Crystal record: In3PbAl8 (P-3m1)

This crystal was modelled from GaAl2 (P-3m1; itself made from Al by substitution) by replacing Ga by In, then replacing 25% of the In by Pb in an ordered pattern.

How was it computed?
VASP relaxed the cell in PBE, with PBE PAW potentials (Al, In_d, Pb_d), a 450 eV cutoff, Gaussian smearing of 0.1 eV. A copy was also relaxed with the machine-learned potential MACE-MPA-0.

Computing times, on virtual CPUs of a shared server
Method | k-points | One run
PBE (VASP) | 7×7×5 | 4.3 min on 1 CPU
MACE-MPA-0 | n/a | under 1 s on 1 CPU
One run is the wall time to compute the 12-atom cell from scratch, at fixed geometry with those k-points, plus any analysis of its bands, orbitals and charges, which differs between methods.

A machine-learned potential finds that this structure, once disturbed, distorts and gains at least 48 meV per atom. The density of states is a broadened average over interpolated bands, and can be 20% or more from the value at the Fermi level itself. The k-mesh alone can make changes of about 3% in the density of states, so its trend here is hardly resolved.

What does the calculation predict?
Property | PBE | MACE-MPA-0
Formation energy (eV/atom) | 0.189 | 0.184
Volume per atom (Å³) | 21.07 | 20.91
Bulk modulus (GPa) | n/a | 51
Density of states within 0.4 eV of E_F (states/eV per atom) | 0.45 | n/a

It has no band gap in PBE.

What is known of its stability?
At 0 K, MACE-MPA-0 finds it unstable, with imaginary vibration at the zone centre (down to 34i cm⁻¹). In PBE it is unstable against its elements.

Where are the atoms?
The crystal is trigonal (P-3m1). Its primitive cell in extended XYZ format, in Å:
12
Lattice="0 3.156 -5.4664 0 3.156 5.4664 7.3293 0 0" pbc="T T T"
Al 4.705 1.632 -0.943
Al 4.808 3.156 1.822
Al 4.705 3.156 -3.581
Al 4.705 4.68 -0.943
Al 2.624 1.632 0.943
Al 2.624 3.156 3.581
Al 2.521 3.156 -1.822
Al 2.624 4.68 0.943
Pb 0 0 0
In 0 1.578 2.733
In 0 1.578 -2.733
In 0 3.156 0